WPtTe4 (P21/m)

This crystal was modelled from WMoTe4 (P21/m; itself made from MoTe2 by substitution) by replacing Mo by Pt.

Structure relaxed by r2SCAN+D3(BJ) in the program VASP. Also run on that structure: LDA (Quantum ESPRESSO) and all-electron PBE (FLEUR). Relaxed separately: PBE+D3(BJ) (GPAW).

Computing times, on virtual CPUs of a shared server
Method | k-points | One run
r2SCAN+D3(BJ) (VASP) | 5×9×2 | not given
r2SCAN+D3(BJ) (GPAW) | 5×9×2 | 2.8 min on 8 CPUs
PBE+D3(BJ) (GPAW) | 5×9×2 | 2.3 min on 4 CPUs
LDA (Quantum ESPRESSO) | 5×9×2 | not given
PBE (FLEUR) | 5×9×2 | not given
r2SCAN (GPAW) | 5×9×2 | 3.3 min on 8 CPUs
One run is the wall time to compute the 12-atom cell from scratch, at fixed geometry with those k-points, plus any analysis of its bands, orbitals and charges, which differs between methods.

The density of states is a broadened average over interpolated bands, and can be 20% or more from the value at the Fermi level itself.

Method | Formation energy (eV/atom) | Volume per atom (Å³) | Density of states within 0.4 eV of E_F (states/eV per atom)
r2SCAN+D3(BJ) | −0.182 | 26.56 | 0.35
PBE+D3(BJ) | −0.130 | 24.99 | 0.45
LDA | n/a | n/a | 0.44
PBE | n/a | n/a | 0.42

It has no band gap in r2SCAN+D3(BJ), and the states at the Fermi level are mainly Te p and W d.

data_WPtTe4
_symmetry_space_group_name_H-M 'P21/m'
_symmetry_Int_Tables_number 11
_cell_length_a 6.58
_cell_length_b 3.793
_cell_length_c 12.926
_cell_angle_alpha 90
_cell_angle_beta 98.98
_cell_angle_gamma 90
loop_
_atom_site_label
_atom_site_fract_x
_atom_site_fract_y
_atom_site_fract_z
Pt1 0.2499 0.75 0.4979
Te1 0.4484 0.25 0.6171
Te2 0.6153 0.25 0.106
Te3 0.1369 0.75 0.1524
Te4 0.0433 0.25 0.3835
W1 0.181 0.25 0.0058